Na4O12I3Br (R3)

This crystal was derived from NaO3Cl (P213) by replacing Cl by Br, then replacing 75% of the Br by I in an ordered pattern.

How was it computed?
VASP relaxed the cell in PBEsol, with PBE PAW potentials (O, Na_pv, Br, I), a 520 eV cutoff, Gaussian smearing of 0.02 eV. That geometry also served for the hybrid HSE03 (VASP).

Computing times, on virtual CPUs of a shared server
Method | k-points | One run
PBEsol (VASP) | 3×3×3 | not given
r2SCAN (Quantum ESPRESSO) | 3×3×3 | 5.2 min on 8 CPUs
HSE03 (VASP) | 2×2×2 | not given
One run is the wall time to compute the 20-atom cell from scratch, at fixed geometry with those k-points, plus any analysis of its bands, orbitals and charges, which differs between methods.

Spin-orbit coupling is left out of the properties listed below, though the crystal holds I. The formation energy's elemental references include the Br2 molecule and the I2 molecule.

What does the calculation predict?
Band gap (eV): PBEsol gives 3.83, HSE03 gives 4.95
Formation energy (eV/atom): PBEsol gives −0.965
Volume per atom (Å³): PBEsol gives 15.45

In PBEsol the valence edge is mainly O p. In ABINIT, PBEsol gives a formation energy of −0.856 eV/atom. Local-orbital PBE+D4 in the program CP2K has no result, as its relaxation didn't settle in 14 steps.

What is known of its stability?
At 0 K, the machine-learned potential MACE-MPA-0 finds no imaginary vibration at the zone centre. Its PBEsol energy of mixing from NaO3Br and NaO3I in the P213 structure is +4 meV/atom.

Where are the atoms?
{"space_group": "R3 (No. 146, hexagonal axes)", "abc_angstrom": [9.542, 9.542, 11.753], "angles": [90, 90, 120], "sites": [["O", "9b", 0.0159, 0.2024, 0.2137], ["O", "9b", 0.4561, 0.2838, 0.27], ["O", "9b", 0.4326, 0.1513, 0.0532], ["O", "9b", 0.1355, 0.177, 0.4586], ["Na", "3a", 0, 0, 0.0886], ["Na", "9b", 0.2766, 0.3841, 0.3054], ["Br", "3a", 0, 0, 0.398], ["I", "9b", 0.4065, 0.0908, 0.2036]]}